Relaxed structures: Ti4Co7Ge3Si3

Hydrostatic pressure was applied to Ti4Co7Ge3Si3. The atoms and the lattice relaxed at each pressure.

Ti4Co7Ge3Si3 (R3m), at 2 GPa, relaxed in r2SCAN (VASP):
{"group": "R3m", "cell": {"a": 10.585, "c": 6.497}, "sites": [["Co", "3a", 0, 0, 0.0308], ["Co", "18c", 0.0834, 0.4167, 0.1641], ["Ge", "9b", 0.2032, 0.1016, 0.7912], ["Si", "9b", 0.1088, 0.2176, 0.2123], ["Ti", "3a", 0, 0, 0.4724], ["Ti", "9b", 0.1703, 0.3407, 0.834]]}

Ti4Co7Ge3Si3 (R3m), at 2 GPa, relaxed in PBEsol (VASP):
{"group": "R3m", "cell": {"a": 10.542, "c": 6.471}, "sites": [["Co", "3a", 0, 0, 0.0302], ["Co", "18c", 0.0002, 0.25, 0.4976], ["Ge", "9b", 0.2021, 0.101, 0.792], ["Si", "9b", 0.1084, 0.2168, 0.2112], ["Ti", "3a", 0, 0, 0.4729], ["Ti", "9b", 0.1702, 0.3405, 0.8339]]}

Ti4Co7Ge3Si3 (R3m), at 4 GPa, relaxed in r2SCAN (VASP):
{"group": "R3m", "cell": {"a": 10.552, "c": 6.476}, "sites": [["Co", "3a", 0, 0, 0.0304], ["Co", "18c", 0.0834, 0.4167, 0.1641], ["Ge", "9b", 0.203, 0.1015, 0.7914], ["Si", "9b", 0.1087, 0.2174, 0.212], ["Ti", "3a", 0, 0, 0.473], ["Ti", "9b", 0.1703, 0.3405, 0.8339]]}

Ti4Co7Ge3Si3 (R3m), at 4 GPa, relaxed in PBEsol (VASP):
{"group": "R3m", "cell": {"a": 10.509, "c": 6.45}, "sites": [["Co", "3a", 0, 0, 0.0299], ["Co", "18c", 0.0002, 0.25, 0.4976], ["Ge", "9b", 0.2019, 0.1009, 0.7922], ["Si", "9b", 0.1083, 0.2166, 0.211], ["Ti", "3a", 0, 0, 0.4734], ["Ti", "9b", 0.1702, 0.3403, 0.8338]]}

Ti4Co7Ge3Si3 (R3m), at 8 GPa, relaxed in r2SCAN (VASP):
{"group": "R3m", "cell": {"a": 10.489, "c": 6.437}, "sites": [["Co", "3a", 0, 0, 0.0298], ["Co", "18c", 0.0001, 0.25, 0.4975], ["Ge", "9b", 0.2025, 0.1013, 0.7918], ["Si", "9b", 0.1085, 0.2169, 0.2115], ["Ti", "3a", 0, 0, 0.4738], ["Ti", "9b", 0.1701, 0.3403, 0.8338]]}

Ti4Co7Ge3Si3 (R3m), at 8 GPa, relaxed in PBEsol (VASP):
{"group": "R3m", "cell": {"a": 10.447, "c": 6.412}, "sites": [["Co", "3a", 0, 0, 0.0294], ["Co", "18c", 0.0002, 0.2501, 0.4977], ["Ge", "9b", 0.2015, 0.1007, 0.7926], ["Si", "9b", 0.1081, 0.2162, 0.2105], ["Ti", "3a", 0, 0, 0.4742], ["Ti", "9b", 0.1701, 0.3401, 0.8337]]}
